Crystal record: BaSiCO (P3m1)

BaSiCO was modelled from EuSiCO (P3m1; itself made from GaN by substitution) by replacing Eu by Ba.

Structure relaxed by PBEsol in the program VASP.

Computing times, on virtual CPUs of a shared server
Method | k-points | One run
PBEsol (VASP) | 11×11×6 | 48 s on 1 CPU
One run is the wall time to compute the 4-atom cell from scratch, at fixed geometry with those k-points, plus any analysis of its bands, orbitals and charges, which differs between methods.

A machine-learned potential finds that this structure, once disturbed, distorts and gains at least 893 meV per atom. The density of states is a broadened average over interpolated bands, and can be 20% or more from the value at the Fermi level itself. In a related crystal, the mean Fermi velocity still moved on a denser k-mesh. The formation energy's elemental references include diamond-cubic C. The Fermi velocity is from interpolated bands, which at times puts it 10 to 20% too low.

The crystal is trigonal (P3m1). Its primitive cell in extended XYZ format, in Å:
4
Lattice="3.6822 0 0 -1.8411 3.1889 0 0 0 6.3393" pbc="T T T"
C 0 0 5.006
O 1.841 1.063 2.791
Si 0 0 3.266
Ba 1.841 1.063 0.031

In PBEsol it is unstable against its elements.

Property | PBEsol
Formation energy (eV/atom) | 0.164
Volume per atom (Å³) | 18.61
Density of states at E_F (states/eV per atom) | 0.87
Mean Fermi velocity (10⁵ m/s) | 2.2

It has no band gap in PBEsol. The machine-learned potential MACE-MPA-0 has no result, as it relaxes the parent to another structure.